Relaxed structures: Co4PtNi3

Films of Co4PtNi3 with (11-20) faces were cut to different thicknesses. Each has the bulk's composition, and bare surfaces. The in-plane lattice was held at the bulk's, and all atoms relaxed.

The (11-20) surface of Co4PtNi3 (R3m), 3.8 Å film, spin-polarized, relaxed in PBEsol:
24
Lattice="16.2587 0 0 -0.3941 4.3664 0 0 0 15.5312" pbc="T T F"
Pt 14.181 0.557 6.383
Ni 3.989 1.076 6.636
Ni -0.074 2.189 6.612
Ni 11.779 3.284 6.609
Co 9.962 1.656 6.669
Co 5.862 2.712 6.667
Co 1.726 3.812 6.668
Co 7.707 4.363 6.662
Ni 0.082 0.009 7.766
Co 6.05 0.492 7.766
Ni 12.02 1.1 7.766
Co 1.939 1.624 7.766
Co 7.906 2.182 7.766
Pt 13.978 2.74 7.766
Ni 3.782 3.268 7.766
Co 9.768 3.864 7.766
Ni 3.989 1.076 8.895
Co 9.962 1.656 8.862
Ni -0.074 2.189 8.92
Co 5.862 2.712 8.864
Ni 11.779 3.284 8.922
Co 1.726 3.812 8.864
Co 7.707 4.363 8.869
Pt 14.181 0.557 9.148

The (11-20) surface of Co4PtNi3 (R3m), 3.8 Å film, spin-polarized, relaxed in r2SCAN:
24
Lattice="16.4421 0.0096 0 -0.3959 4.387 0 0 0 15.5312" pbc="T T F"
Pt 14.343 0.572 6.37
Ni 4.037 1.082 6.639
Ni -0.078 2.182 6.606
Ni 11.925 3.328 6.605
Co 1.742 3.824 6.648
Co 10.076 1.706 6.671
Co 5.923 2.695 6.67
Co 7.803 4.387 6.679
Co 6.074 0.451 7.766
Ni 12.177 1.158 7.766
Co 1.94 1.623 7.766
Co 7.999 2.198 7.766
Pt 14.143 2.769 7.766
Ni 3.807 3.269 7.766
Co 9.936 3.947 7.766
Ni -0.321 4.358 7.766
Ni 4.037 1.082 8.892
Co 10.076 1.706 8.86
Ni -0.078 2.182 8.925
Co 5.923 2.695 8.861
Ni 11.925 3.328 8.926
Co 1.742 3.824 8.884
Co 7.803 4.387 8.852
Pt 14.343 0.572 9.161

The (11-20) surface of Co4PtNi3 (R3m), 5.1 Å film, spin-polarized, relaxed in PBEsol:
32
Lattice="16.2587 0 0 -0.3941 4.3664 0 0 0 16.7968" pbc="T T F"
Pt 14.179 0.545 6.318
Ni -0.058 2.229 6.645
Ni 11.759 3.223 6.644
Ni 3.988 1.116 6.702
Co 9.954 1.6 6.731
Co 5.856 2.742 6.735
Co 1.74 3.853 6.732
Co 7.714 4.342 6.737
Ni 0.081 0.044 7.689
Co 6.063 0.556 7.734
Ni 12.017 1.039 7.684
Co 1.92 1.673 7.748
Co 7.904 2.162 7.731
Pt 13.978 2.726 7.678
Ni 3.79 3.299 7.712
Co 9.772 3.781 7.742
Co 1.723 3.856 9.048
Pt 14.175 0.543 9.119
Ni 3.987 1.116 9.085
Co 9.969 1.598 9.055
Ni -0.116 2.227 9.108
Co 5.866 2.739 9.062
Ni 11.82 3.222 9.113
Co 7.707 4.346 9.066
Co 6.053 0.559 10.062
Co 1.937 1.67 10.065
Co 7.911 2.158 10.059
Ni 3.791 3.3 10.095
Co 9.757 3.783 10.066
Ni 0.139 0.046 10.152
Ni 11.956 1.04 10.152
Pt 13.982 2.728 10.479

The (11-20) surface of Co4PtNi3 (R3m), 5.1 Å film, spin-polarized, relaxed in r2SCAN:
32
Lattice="16.4421 0.0096 0 -0.3959 4.387 0 0 0 16.7968" pbc="T T F"
Pt 14.344 0.555 6.296
Ni 4.034 1.112 6.681
Co 10.08 1.642 6.739
Ni -0.058 2.222 6.652
Co 5.906 2.73 6.746
Ni 11.906 3.26 6.65
Co 1.755 3.864 6.736
Co 7.795 4.382 6.736
Ni 0.066 0.023 7.685
Co 6.131 0.546 7.714
Ni 12.172 1.077 7.676
Co 1.955 1.662 7.732
Co 8.002 2.199 7.731
Pt 14.14 2.745 7.662
Ni 3.825 3.303 7.702
Co 9.876 3.842 7.729
Co 8.2 0.005 9.066
Pt 14.338 0.552 9.135
Ni 4.023 1.11 9.095
Co 10.074 1.649 9.068
Ni -0.132 2.217 9.112
Co 5.933 2.74 9.082
Ni 11.974 3.27 9.121
Co 1.757 3.855 9.065
Ni 0.14 0.028 10.145
Co 6.104 0.537 10.051
Ni 12.104 1.066 10.146
Co 1.952 1.67 10.061
Co 7.993 2.189 10.061
Ni 3.836 3.305 10.116
Co 9.882 3.836 10.058
Pt 14.146 2.748 10.501

The (11-20) surface of Co4PtNi3 (R3m), 6.3 Å film, spin-polarized, relaxed in PBEsol:
40
Lattice="16.2587 0 0 -0.3941 4.3664 0 0 0 18.0624" pbc="T T F"
Pt 14.182 0.548 6.29
Ni -0.039 2.197 6.638
Ni 11.738 3.261 6.634
Ni 4.001 1.103 6.71
Co 9.921 1.629 6.726
Co 5.863 2.731 6.733
Co 1.765 3.824 6.732
Co 7.701 4.351 6.725
Pt 13.974 2.73 7.603
Ni 0.102 0.018 7.701
Ni 11.994 1.073 7.701
Co 6.069 0.532 7.773
Co 1.942 1.651 7.788
Co 7.899 2.174 7.785
Ni 3.8 3.292 7.763
Co 9.75 3.816 7.774
Pt 14.176 0.546 9.031
Ni 3.994 1.103 9.031
Co 10.002 1.591 9.031
Ni -0.088 2.215 9.031
Co 5.862 2.75 9.031
Ni 11.786 3.242 9.031
Co 1.694 3.85 9.031
Co 7.703 4.354 9.031
Co 6.069 0.532 10.289
Co 1.942 1.651 10.275
Co 7.899 2.174 10.278
Ni 3.8 3.292 10.299
Co 9.75 3.816 10.288
Ni 0.102 0.018 10.361
Ni 11.994 1.073 10.361
Pt 13.974 2.73 10.459
Co 9.921 1.629 11.337
Co 5.863 2.731 11.33
Co 1.765 3.824 11.331
Co 7.701 4.351 11.338
Ni 4.001 1.103 11.352
Ni -0.039 2.197 11.425
Ni 11.738 3.261 11.429
Pt 14.182 0.548 11.772

The (11-20) surface of Co4PtNi3 (R3m), 6.3 Å film, spin-polarized, relaxed in r2SCAN:
40
Lattice="16.4421 0.0096 0 -0.3959 4.387 0 0 0 18.0624" pbc="T T F"
Pt 14.342 0.568 6.278
Ni -0.047 2.209 6.639
Ni 11.891 3.294 6.632
Ni 4.039 1.099 6.71
Co 10.04 1.641 6.716
Co 5.927 2.739 6.728
Co 1.782 3.843 6.73
Co 7.79 4.375 6.736
Pt 14.136 2.76 7.596
Ni 0.094 0.007 7.699
Ni 12.14 1.101 7.69
Co 9.889 3.852 7.749
Co 6.12 0.529 7.763
Co 1.954 1.655 7.768
Co 7.995 2.184 7.793
Ni 3.836 3.302 7.768
Pt 14.333 0.565 9.031
Ni 4.04 1.113 9.031
Co 10.105 1.589 9.031
Ni -0.08 2.222 9.031
Co 5.936 2.768 9.031
Ni 11.911 3.276 9.031
Co 1.72 3.873 9.031
Co 7.805 4.378 9.031
Co 6.12 0.529 10.299
Co 1.954 1.655 10.294
Co 7.995 2.184 10.27
Ni 3.836 3.302 10.294
Co 9.889 3.852 10.313
Ni 0.094 0.007 10.364
Ni 12.14 1.101 10.372
Pt 14.136 2.76 10.466
Co 10.04 1.641 11.346
Co 5.927 2.739 11.334
Co 1.782 3.843 11.332
Co 7.79 4.375 11.327
Ni 4.039 1.099 11.353
Ni -0.047 2.209 11.423
Ni 11.891 3.294 11.431
Pt 14.342 0.568 11.784
